Relaxed structures: In2Al3As5

One point defect at a time was put into In2Al3As5: As vacancy (site 3 of 3); In-on-As antisite (site 3 of 3). The perfect cell has 40 atoms. Its lattice was held, and the atoms relaxed.

A neutral As vacancy (site 3 of 3) in In2Al3As5 (C2), 40-atom cell, spin-polarized, relaxed in PBE:
39
Lattice="-5.9052 6.5713 -6.5998 5.9052 6.5713 -6.5998 -5.9052 -6.5991 -6.5999" pbc="T T T"
In -3.126 5.088 -15.159
Al -5.136 2.616 -14.601
Al -2.332 9.187 -14.474
As -0.95 11.149 -13.798
Al -5.153 6.641 -13.399
Al -8.24 -0.002 -13.145
As -0.959 1.928 -12.719
As -6.773 2.02 -12.726
As -3.936 8.656 -12.615
Al -8.197 3.935 -11.979
Al 0.633 10.54 -11.964
Al -2.118 3.762 -11.633
As -3.854 -0.762 -11.343
As -0.894 5.852 -11.349
As -9.659 -0.815 -11.225
In 0.655 1.287 -10.655
In -2.386 7.934 -10.553
In -5.44 1.22 -10.542
As -3.735 3.221 -9.888
As 2.32 3.26 -9.947
As -0.652 9.88 -9.93
As -6.806 -3.112 -9.802
In -5.309 5.288 -9.267
In -2.343 -1.342 -9.223
In 0.619 5.177 -9.216
As 2.153 7.247 -8.566
As -0.876 0.772 -8.53
As -6.985 0.544 -8.44
As -3.84 7.33 -8.407
Al -5.34 -3.897 -7.972
Al -2.377 2.642 -7.872
As -3.922 -2.002 -7.167
As -0.985 4.584 -7.157
Al -5.35 -0.011 -6.668
Al 3.509 6.53 -6.627
As -3.936 1.965 -6.059
Al 0.491 3.965 -5.226
As -0.727 -0.746 -4.92
In -2.213 1.352 -4.076

A neutral In-on-As antisite (site 3 of 3) in In2Al3As5 (C2), 40-atom cell, spin-polarized, relaxed in PBE:
40
Lattice="-5.9052 6.5713 -6.5998 5.9052 6.5713 -6.5998 -5.9052 -6.5991 -6.5999" pbc="T T T"
Al -5.508 2.489 -14.508
Al -2.339 9.19 -14.488
As -0.976 11.145 -13.762
In -4.003 4.582 -13.702
Al -2.35 -0.026 -13.183
Al -5.522 6.685 -13.204
As -3.952 8.562 -12.699
As -6.964 1.938 -12.597
As -0.875 1.902 -12.632
Al -2.157 3.868 -11.892
Al 0.581 10.496 -11.924
As -9.707 -0.833 -11.283
As -3.837 -0.741 -11.35
As -0.813 5.853 -11.323
In 0.659 1.259 -10.556
In -5.273 1.36 -10.61
In -2.415 7.863 -10.638
As -3.629 3.336 -9.948
As 2.269 3.261 -9.892
As -0.762 9.83 -9.947
In -8.11 -1.408 -9.181
In -2.382 -1.364 -9.217
In 0.629 5.226 -9.185
In -5.334 5.251 -9.238
As -6.727 0.75 -8.473
As -0.983 0.78 -8.52
As -3.817 7.281 -8.459
As 2.058 7.331 -8.407
Al -5.27 -3.979 -7.884
Al -2.409 2.685 -7.893
As -3.936 -2.011 -7.156
As -0.974 4.578 -7.154
Al -5.29 0.007 -6.606
Al -2.405 6.528 -6.572
As -3.927 2.007 -6.043
Al 0.623 3.943 -5.353
Al -2.389 -2.641 -5.319
As -0.973 -0.702 -4.711
In -2.408 1.383 -3.946
As -0.601 3.234 -3.336
